Computed properties of TaGeC2 (R3m)

This crystal was derived from TaSiC2 (R3m; itself made from SiC by substitution) by replacing Si by Ge.

PBEsol: plane-wave DFT (our DFT code), gave the structure
PET-OMat-S: machine-learned potential, relaxed for itself

Computing times, on virtual CPUs of a shared Intel Xeon (Granite Rapids) server
Method | k-points | One run
PBEsol (our DFT code) | 14×14×14 | 2.5 min on 1 CPU
r2SCAN (our DFT code) | 14×14×14 | 2 min on 1 CPU
PET-OMat-S | n/a | under 1 s on 1 CPU
One run is the wall time to compute the 4-atom cell from scratch, at fixed geometry with those k-points, plus any analysis of its bands, orbitals and charges, which differs between methods.

The formation energy's elemental references include diamond-cubic C. The plasma energy is the unscreened one, from the bands' slopes on the Fermi surface, which was sampled on a fine grid of its own, and not on the k-mesh. It is not the plasmon's energy, which is shifted by transitions between bands. Among metals that have been measured, Drude fits to optical data mostly come within 10% of such values for simple and noble metals. They are up to about 40% lower for transition metals and their compounds, and lower still for strongly correlated ones. The mean over directions is a root mean square. Spin-orbit coupling can matter with Ta: in tests on metals with 5d elements, it lowered the plasma energy by 5% typically and 17% at most. The product ρλ of resistivity and mean free path follows from the Fermi surface alone, which was sampled on a fine grid of its own, and not on the k-mesh. It assumes one mean free path λ for all electrons, and gives neither ρ nor λ by itself. The smaller it is, the less resistivity a thin film's or wire's surfaces add. As a guide to real films it is rough: among metals that have been measured, fits to resistivity against thickness match it for some, and are larger for most, at times tenfold. The mean over directions is a harmonic one, and can be far from the value in any one direction: here the values in the basal plane and along c differ by a factor of up to 1.6. Spin-orbit coupling can matter with Ta: in tests on W and Pt, it raised ρλ by 10 to 25%.

Property | Method and value
Formation energy (eV/atom) | PBEsol gives 0.361, PET-OMat-S gives 0.333
Volume per atom (Å³) | PBEsol gives 13.07, PET-OMat-S gives 13.38
Drude plasma energy (mean over directions), in eV | PBEsol gives 4.13
Resistivity times mean free path, ρλ (mean over directions), in 10⁻¹⁶ Ω m² | PBEsol gives 15.8

It has no band gap in PBEsol, and the states at the Fermi level are mainly Ta d.

At 0 K, PBEsol in the program GPAW finds no imaginary vibration at the zone centre. In PBEsol it is unstable against its elements.

The crystal is trigonal, R3m (No. 160, hexagonal axes), with a = 3.266 Å, c = 16.983 Å. Its sites are C 3a (0, 0, 0.9968), 3a (0, 0, 0.5039); Ge 3a (0, 0, 0.6265); Ta 3a (0, 0, 0.1227).